Relaxed structures: CdF2

The crystal structure of CdF2 was changed from P6222 to P3121, rutile or fluorite. The composition was held, and the atoms and the lattice relaxed within each structure's symmetry.

CdF2 (P6222), relaxed in r2SCAN (VASP):
{"group": "P6_222", "cell": {"a": 6.717, "c": 7.42}, "sites": [["Cd", "3c", 0, 0.5, "2/3"], ["F", "6j", 0.2163, 0.4326, 0.5]]}

CdF2 (P6222), relaxed in PBEsol+D3(BJ) (SIESTA) (doubtful: it relaxed to a cell whose proportions differ from the given one's by over 8%):
{"group": "P6_222", "cell": {"a": 6.389, "c": 7.625}, "sites": [["Cd", "3c", 0, 0.5, "2/3"], ["F", "6j", 0.2011, 0.4022, 0.5]]}

CdF2 (P3121), unstable to distortion according to a learned potential, relaxed in r2SCAN (VASP):
{"group": "P3_121", "cell": {"a": 5.298, "c": 4.792}, "sites": [["Cd", "3a", 0, 0.3327, "2/3"], ["F", "6c", 0.1101, 0.7294, 0.9212]]}

CdF2 (P3121), unstable to distortion according to a learned potential, relaxed in PBEsol+D3(BJ) (SIESTA):
{"group": "P3_121", "cell": {"a": 5.293, "c": 4.673}, "sites": [["Cd", "3a", 0, 0.3301, "2/3"], ["F", "6c", 0.1152, 0.7343, 0.9176]]}

CdF2 (P42/mnm), relaxed in r2SCAN (VASP):
{"group": "P4_2/mnm", "cell": {"a": 5.116, "c": 3.533}, "sites": [["Cd", "2a", 0, 0, 0], ["F", "4f", 0.1931, 0.8069, 0.5]]}

CdF2 (P42/mnm), relaxed in PBEsol+D3(BJ) (SIESTA):
{"group": "P4_2/mnm", "cell": {"a": 5.07, "c": 3.539}, "sites": [["Cd", "2a", 0, 0, 0], ["F", "4f", 0.1922, 0.8078, 0.5]]}

CdF2 (Fm-3m), relaxed in PBEsol+D3(BJ) (SIESTA):
{"group": "Fm-3m", "cell": {"a": 5.372}, "sites": [["Cd", "4a", 0, 0, 0], ["F", "8c", 0.25, 0.25, 0.25]]}
